Relaxed structures: Ga2SSe2

Films of Ga2SSe2 with (010) faces were cut to different thicknesses. Each has the bulk's composition, and bare surfaces. Indices refer to the conventional cell of the ordered crystal (Cm). The in-plane lattice was held at the bulk's, and all atoms relaxed.

Ga2SSe2 (Cm), relaxed in HSE06 (VASP):
{"group": "Cm", "cell": {"a": 12.761, "b": 3.785, "c": 5.548, "beta": 114.82}, "sites": [["Ga", "2a", 0.1634, 0, 0.1515], ["Ga", "2a", 0.3408, 0.5, 0.8416], ["S", "2a", 0.3313, 0, 0.0838], ["Se", "2a", 0.0013, 0, 0.7439], ["Se", "2a", 0.1633, 0.5, 0.4291]]}

Ga2SSe2 (Cm), relaxed in PBEsol (GPAW):
{"group": "Cm", "cell": {"a": 12.596, "b": 3.763, "c": 5.46, "beta": 114.91}, "sites": [["Ga", "2a", 0.1634, 0, 0.1507], ["Ga", "2a", 0.3408, 0.5, 0.8398], ["S", "2a", 0.3388, 0, 0.101], ["Se", "2a", 0.0011, 0, 0.7272], ["Se", "2a", 0.1559, 0.5, 0.4313]]}

The (010) surface of Ga2SSe2 (Cm), 5.6 Å film, relaxed in HSE06 (VASP):
15
Lattice="11.5888 -0.0182 0 -0.084 5.5518 0 0 0 16.763" pbc="T T F"
Se 5.736 2.312 5.243
Se 9.306 1.025 6.244
S 2.238 1.178 6.381
Ga 3.913 2.535 6.673
Ga 7.564 2.468 6.682
Ga 9.794 0.135 8.382
Ga 1.818 0.244 8.382
S 7.584 3.94 8.382
Se -0.035 4.25 8.382
Se 3.964 4.192 8.382
Ga 3.913 2.535 10.09
Ga 7.564 2.468 10.081
S 2.238 1.178 10.382
Se 9.306 1.025 10.519
Se 5.736 2.312 11.52

The (010) surface of Ga2SSe2 (Cm), 5.6 Å film, relaxed in PBEsol (GPAW):
15
Lattice="11.4252 -0.0001 0 -0.0743 5.4598 0 0 0 16.763" pbc="T T F"
Se 5.661 2.11 5.333
Se 9.343 1.113 6.258
S 2.063 1.22 6.378
Ga 3.808 2.517 6.703
Ga 7.53 2.48 6.696
Ga 9.624 0.041 8.382
Ga 1.76 0.175 8.382
Se -0.037 4.021 8.382
S 7.461 4.038 8.382
Se 3.932 4.236 8.382
Ga 3.808 2.517 10.06
Ga 7.53 2.48 10.067
S 2.063 1.22 10.385
Se 9.343 1.113 10.505
Se 5.661 2.11 11.43

The (010) surface of Ga2SSe2 (Cm), 5.6 Å film, relaxed in r2SCAN (VASP):
15
Lattice="11.5256 0.0006 0 -0.0746 5.5247 0 0 0 16.763" pbc="T T F"
Se 5.71 2.187 5.333
Se 9.34 1.1 6.26
S 2.157 1.213 6.392
Ga 3.862 2.525 6.702
Ga 7.568 2.497 6.703
Ga 9.725 0.104 8.382
Ga 1.785 0.221 8.382
S 7.56 4.014 8.382
Se -0.034 4.174 8.382
Se 3.942 4.216 8.382
Ga 3.862 2.525 10.062
Ga 7.568 2.497 10.06
S 2.157 1.213 10.371
Se 9.34 1.1 10.504
Se 5.71 2.187 11.43

The (010) surface of Ga2SSe2 (Cm), 7.5 Å film, relaxed in HSE06 (VASP):
20
Lattice="11.5888 -0.0182 0 -0.084 5.5518 0 0 0 18.6446" pbc="T T F"
Se 5.738 2.052 5.567
Se 9.451 1.246 6.238
S 2.086 1.293 6.409
Ga 3.87 2.47 6.874
Ga 7.6 2.487 6.888
Ga 9.637 5.524 8.206
Ga 1.854 0.058 8.253
S 7.688 4.147 8.438
Se -0.062 4.155 8.487
Se 3.868 4.247 8.46
S 1.935 1.38 10.206
Se 5.774 1.37 10.158
Se 9.705 1.462 10.185
Ga 3.885 2.757 10.438
Ga 7.606 2.825 10.392
Ga 9.622 5.237 11.771
Ga 1.764 5.272 11.757
S 7.838 4.06 12.235
Se 3.614 4.031 12.407
Se 11.49 4.819 13.077

The (010) surface of Ga2SSe2 (Cm), 7.5 Å film, relaxed in PBEsol (GPAW):
20
Lattice="11.4252 -0.0001 0 -0.0743 5.4598 0 0 0 18.6446" pbc="T T F"
Se 5.676 1.877 5.599
Se 9.428 1.304 6.315
S 1.919 1.329 6.378
Ga 3.786 2.425 6.846
Ga 7.485 2.423 6.978
Ga 1.826 0.063 8.241
Ga 9.534 5.446 8.276
Se 3.894 4.25 8.4
S 7.524 4.172 8.474
Se -0.029 4.009 8.615
Se 5.72 1.279 10.03
S 1.849 1.442 10.171
Se 9.643 1.52 10.245
Ga 3.858 2.717 10.369
Ga 7.502 2.793 10.403
Ga 1.735 5.153 11.667
Ga 9.462 5.155 11.799
Se 3.678 4.034 12.329
S 7.595 4.059 12.267
Se 11.351 4.607 13.045

The (010) surface of Ga2SSe2 (Cm), 7.5 Å film, relaxed in r2SCAN (VASP):
20
Lattice="11.5256 0.0006 0 -0.0746 5.5247 0 0 0 18.6446" pbc="T T F"
Se 5.708 1.98 5.608
Se 9.441 1.277 6.244
S 2.036 1.309 6.427
Ga 3.836 2.462 6.884
Ga 7.575 2.493 6.89
Ga 9.601 5.516 8.209
Ga 1.839 0.064 8.27
S 7.634 4.164 8.429
Se -0.05 4.112 8.47
Se 3.873 4.249 8.457
Se 5.75 1.35 10.174
S 1.909 1.401 10.216
Se 9.673 1.487 10.187
Ga 3.875 2.754 10.435
Ga 7.564 2.826 10.375
Ga 9.561 5.225 11.76
Ga 1.775 5.255 11.755
S 7.761 4.072 12.218
Se 3.641 4.04 12.401
Se 11.433 4.743 13.036

The (010) surface of Ga2SSe2 (Cm), 9.4 Å film, relaxed in HSE06 (VASP):
25
Lattice="11.5888 -0.0182 0 -0.084 5.5518 0 0 0 20.5261" pbc="T T F"
Se 5.731 2.096 5.496
Se 9.432 1.234 6.271
S 2.078 1.292 6.435
Ga 3.851 2.496 6.792
Ga 7.591 2.503 6.83
Se -0.059 4.128 8.203
Ga 1.823 0.068 8.305
Ga 9.653 5.511 8.251
S 7.66 4.138 8.42
Se 3.892 4.269 8.387
Se 5.78 1.334 10.263
S 1.974 1.373 10.263
Se 9.691 1.384 10.263
Ga 3.859 2.721 10.263
Ga 7.674 2.74 10.263
S 7.66 4.138 12.106
Se 3.892 4.269 12.139
Ga 1.823 0.068 12.221
Se -0.059 4.128 12.323
Ga 9.653 5.511 12.275
Ga 3.851 2.496 13.735
Ga 7.591 2.503 13.696
S 2.078 1.292 14.091
Se 9.432 1.234 14.255
Se 5.731 2.096 15.031

The (010) surface of Ga2SSe2 (Cm), 9.4 Å film, relaxed in PBEsol (GPAW):
25
Lattice="11.4252 -0.0001 0 -0.0743 5.4598 0 0 0 20.5261" pbc="T T F"
Se 5.652 1.883 5.578
Se 9.428 1.296 6.299
S 1.919 1.33 6.452
Ga 3.769 2.457 6.828
Ga 7.511 2.467 6.867
Se -0.049 3.953 8.201
Ga 1.786 0.05 8.327
Ga 9.538 5.426 8.275
S 7.486 4.164 8.425
Se 3.914 4.278 8.387
Se 5.709 1.261 10.263
S 1.865 1.417 10.263
Se 9.65 1.44 10.263
Ga 3.811 2.702 10.263
Ga 7.579 2.723 10.263
S 7.486 4.164 12.101
Se 3.914 4.278 12.139
Ga 1.786 0.05 12.199
Se -0.049 3.953 12.325
Ga 9.538 5.426 12.251
Ga 3.769 2.457 13.699
Ga 7.511 2.467 13.66
S 1.919 1.33 14.074
Se 9.428 1.296 14.227
Se 5.652 1.883 14.948

The (010) surface of Ga2SSe2 (Cm), 9.4 Å film, relaxed in r2SCAN (VASP):
25
Lattice="11.5256 0.0006 0 -0.0746 5.5247 0 0 0 20.5261" pbc="T T F"
Se 5.701 2.025 5.545
Se 9.42 1.263 6.284
S 2.031 1.304 6.45
Ga 3.816 2.487 6.81
Ga 7.566 2.509 6.843
Se -0.048 4.083 8.206
Ga 1.809 0.066 8.317
Ga 9.615 5.5 8.262
S 7.61 4.157 8.422
Se 3.894 4.27 8.39
Se 5.759 1.326 10.263
S 1.939 1.389 10.263
Se 9.665 1.413 10.263
Ga 3.84 2.714 10.263
Ga 7.637 2.753 10.263
S 7.61 4.157 12.104
Se 3.894 4.27 12.137
Ga 1.809 0.066 12.209
Se -0.048 4.083 12.32
Ga 9.615 5.5 12.264
Ga 3.816 2.487 13.716
Ga 7.566 2.509 13.683
S 2.031 1.304 14.076
Se 9.42 1.263 14.242
Se 5.701 2.025 14.981

The (010) surface of Ga2SSe2 (Cm), 11.3 Å film, relaxed in HSE06 (VASP):
30
Lattice="11.5888 -0.0182 0 -0.084 5.5518 0 0 0 22.4076" pbc="T T F"
Se 5.738 2.079 5.609
S 1.85 1.314 6.265
Se 9.156 1.347 6.614
Ga 3.694 2.43 6.561
Ga 7.163 2.251 7.502
Ga 1.806 0.049 8.112
Se 3.848 4.273 8.117
Ga 9.638 5.472 8.352
Se -0.045 4.126 8.458
S 7.728 4.192 8.75
Se 6.044 1.439 9.743
S 2.121 1.4 10.029
Ga 4.012 2.776 10.025
Se 9.892 1.395 10.438
Ga 7.91 2.805 10.539
Ga 2.158 0.038 11.869
Se 4.055 4.18 11.969
Ga 9.848 -0.009 12.383
S 7.873 4.167 12.378
Se 0.208 4.224 12.664
S 1.976 1.425 13.658
Se 5.791 1.341 13.949
Ga 3.886 2.705 14.056
Se 9.684 1.488 14.29
Ga 7.559 2.815 14.295
Ga 1.327 5.036 14.905
Se 3.32 4.132 15.794
Ga 9.447 5.196 15.846
S 7.602 4.081 16.142
Se 11.49 4.845 16.798

The (010) surface of Ga2SSe2 (Cm), 11.3 Å film, relaxed in PBEsol (GPAW):
30
Lattice="11.4252 -0.0001 0 -0.0743 5.4598 0 0 0 22.4076" pbc="T T F"
Se 5.652 1.87 5.654
S 1.69 1.349 6.271
Se 9.122 1.401 6.641
Ga 3.609 2.391 6.571
Ga 7.071 2.182 7.546
Ga 1.779 0.041 8.118
Se 3.879 4.278 8.082
Ga 9.534 5.394 8.391
Se -0.022 3.963 8.51
S 7.557 4.186 8.759
Se 5.969 1.349 9.766
S 2.025 1.456 10.015
Ga 3.978 2.764 10.007
Se 9.835 1.446 10.446
Ga 7.798 2.783 10.561
Ga 2.122 0.053 11.846
Se 4.085 4.176 11.962
Ga 9.728 0.034 12.401
S 7.7 4.185 12.392
Se 0.219 4.079 12.641
S 1.882 1.456 13.649
Se 5.728 1.233 13.898
Ga 3.859 2.664 14.017
Se 9.629 1.548 14.325
Ga 7.454 2.771 14.29
Ga 1.321 4.912 14.861
Se 3.372 4.131 15.767
Ga 9.285 5.121 15.837
S 7.365 4.079 16.136
Se 11.328 4.6 16.754

The (010) surface of Ga2SSe2 (Cm), 11.3 Å film, relaxed in r2SCAN (VASP):
30
Lattice="11.5256 0.0006 0 -0.0746 5.5247 0 0 0 22.4076" pbc="T T F"
Se 5.702 2.022 5.626
S 1.807 1.331 6.273
Se 9.135 1.358 6.616
Ga 3.664 2.43 6.565
Ga 7.133 2.232 7.51
Ga 1.796 0.057 8.116
Se 3.854 4.279 8.111
Ga 9.604 5.46 8.363
Se -0.027 4.085 8.458
S 7.684 4.19 8.744
Se 6.015 1.422 9.762
S 2.088 1.421 10.029
Ga 3.995 2.775 10.022
Se 9.859 1.418 10.442
Ga 7.867 2.816 10.543
Ga 2.142 0.053 11.864
Se 4.059 4.18 11.966
Ga 9.795 0.013 12.386
S 7.814 4.184 12.378
Se 0.215 4.184 12.646
S 1.959 1.428 13.664
Se 5.773 1.323 13.95
Ga 3.878 2.697 14.044
Se 9.654 1.517 14.296
Ga 7.522 2.819 14.291
Ga 1.333 4.994 14.897
Se 3.335 4.12 15.792
Ga 9.389 5.192 15.842
S 7.532 4.094 16.134
Se 11.427 4.785 16.782
